Relaxed structures: W2B

Hydrostatic pressure was applied to W2B. The atoms and the lattice relaxed at each pressure.

W2B (I4/mcm), relaxed in r2SCAN+SOC:
{"group": "I4/mcm", "cell": {"a": 5.563, "c": 4.753}, "sites": [["B", "4a", 0, 0, 0.25], ["W", "8h", 0.17, 0.33, 0.5]]}

W2B (I4/mcm), relaxed in HISS+SOC:
{"group": "I4/mcm", "cell": {"a": 5.549, "c": 4.712}, "sites": [["B", "4a", 0, 0, 0.25], ["W", "8h", 0.1698, 0.3302, 0.5]]}

W2B (I4/mcm), at 3 GPa, relaxed in r2SCAN:
{"group": "I4/mcm", "cell": {"a": 5.544, "c": 4.748}, "sites": [["B", "4a", 0, 0, 0.25], ["W", "8h", 0.1699, 0.3301, 0.5]]}

W2B (I4/mcm), at 3 GPa, relaxed in PBEsol:
{"group": "I4/mcm", "cell": {"a": 5.52, "c": 4.738}, "sites": [["B", "4a", 0, 0, 0.25], ["W", "8h", 0.1699, 0.3301, 0.5]]}

W2B (I4/mcm), at 3 GPa, relaxed in r2SCAN+SOC:
{"group": "I4/mcm", "cell": {"a": 5.547, "c": 4.74}, "sites": [["B", "4a", 0, 0, 0.25], ["W", "8h", 0.17, 0.33, 0.5]]}

W2B (I4/mcm), at 3 GPa, relaxed in HSE06:
{"group": "I4/mcm", "cell": {"a": 5.538, "c": 4.731}, "sites": [["B", "4a", 0, 0, 0.25], ["W", "8h", 0.17, 0.33, 0.5]]}

W2B (I4/mcm), at 3 GPa, relaxed in HISS+SOC:
{"group": "I4/mcm", "cell": {"a": 5.534, "c": 4.7}, "sites": [["B", "4a", 0, 0, 0.25], ["W", "8h", 0.1698, 0.3302, 0.5]]}

W2B (I4/mcm), at 6 GPa, relaxed in r2SCAN:
{"group": "I4/mcm", "cell": {"a": 5.528, "c": 4.735}, "sites": [["B", "4a", 0, 0, 0.25], ["W", "8h", 0.1698, 0.3302, 0.5]]}

W2B (I4/mcm), at 6 GPa, relaxed in PBEsol:
{"group": "I4/mcm", "cell": {"a": 5.505, "c": 4.725}, "sites": [["B", "4a", 0, 0, 0.25], ["W", "8h", 0.1698, 0.3302, 0.5]]}

W2B (I4/mcm), at 6 GPa, relaxed in r2SCAN+SOC:
{"group": "I4/mcm", "cell": {"a": 5.531, "c": 4.727}, "sites": [["B", "4a", 0, 0, 0.25], ["W", "8h", 0.1699, 0.3301, 0.5]]}

W2B (I4/mcm), at 6 GPa, relaxed in HSE06:
{"group": "I4/mcm", "cell": {"a": 5.523, "c": 4.719}, "sites": [["B", "4a", 0, 0, 0.25], ["W", "8h", 0.17, 0.33, 0.5]]}

W2B (I4/mcm), at 6 GPa, relaxed in HISS+SOC:
{"group": "I4/mcm", "cell": {"a": 5.52, "c": 4.688}, "sites": [["B", "4a", 0, 0, 0.25], ["W", "8h", 0.1697, 0.3303, 0.5]]}

W2B (I4/mcm), at 9 GPa, relaxed in r2SCAN:
{"group": "I4/mcm", "cell": {"a": 5.513, "c": 4.723}, "sites": [["B", "4a", 0, 0, 0.25], ["W", "8h", 0.1698, 0.3302, 0.5]]}

W2B (I4/mcm), at 9 GPa, relaxed in PBEsol:
{"group": "I4/mcm", "cell": {"a": 5.491, "c": 4.712}, "sites": [["B", "4a", 0, 0, 0.25], ["W", "8h", 0.1698, 0.3302, 0.5]]}

W2B (I4/mcm), at 9 GPa, relaxed in r2SCAN+SOC:
{"group": "I4/mcm", "cell": {"a": 5.517, "c": 4.715}, "sites": [["B", "4a", 0, 0, 0.25], ["W", "8h", 0.1699, 0.3301, 0.5]]}

W2B (I4/mcm), at 9 GPa, relaxed in HSE06:
{"group": "I4/mcm", "cell": {"a": 5.508, "c": 4.707}, "sites": [["B", "4a", 0, 0, 0.25], ["W", "8h", 0.1699, 0.3301, 0.5]]}

W2B (I4/mcm), at 9 GPa, relaxed in HISS+SOC:
{"group": "I4/mcm", "cell": {"a": 5.506, "c": 4.677}, "sites": [["B", "4a", 0, 0, 0.25], ["W", "8h", 0.1697, 0.3303, 0.5]]}
